Relaxed structures: Ti3Co4Ge4

In Ti3Co4Ge4, a fraction x of the Ti atoms was replaced by Nb. Every composition used one cell of 11 atoms with 3 of these sites, and the atoms and the lattice relaxed.

Ti3Co4Ge4 (Immm), relaxed in PBEsol (Quantum ESPRESSO):
{"group": "Immm", "cell": {"a": 3.667, "b": 6.474, "c": 12.327}, "sites": [["Co", "8l", 0, 0.2984, 0.3227], ["Ge", "4h", 0, 0.1989, 0.5], ["Ge", "4i", 0, 0, 0.2159], ["Ti", "2a", 0, 0, 0], ["Ti", "4j", 0, 0.5, 0.1269]]}

Ti2NbCo4Ge4 (Immm), relaxed in PBEsol (Quantum ESPRESSO):
{"group": "Immm", "cell": {"a": 3.672, "b": 6.474, "c": 12.341}, "sites": [["Co", "8l", 0, 0.2992, 0.3229], ["Ge", "4h", 0, 0.1979, 0.5], ["Ge", "4i", 0, 0, 0.2176], ["Nb", "2a", 0, 0, 0], ["Ti", "4j", 0, 0.5, 0.1265]]}

TiNb2Co4Ge4 (Imm2), relaxed in PBEsol (Quantum ESPRESSO):
{"group": "Imm2", "cell": {"a": 3.706, "b": 6.456, "c": 12.372}, "sites": [["Co", "4d", 0, 0.2975, 0.678], ["Co", "4d", 0, 0.2984, 0.3223], ["Ge", "2a", 0, 0, 0.2133], ["Ge", "2a", 0, 0, 0.7832], ["Ge", "4d", 0, 0.2004, 0.5012], ["Nb", "2a", 0, 0, 0.9982], ["Nb", "2b", 0, 0.5, 0.8746], ["Ti", "2b", 0, 0.5, 0.1276]]}
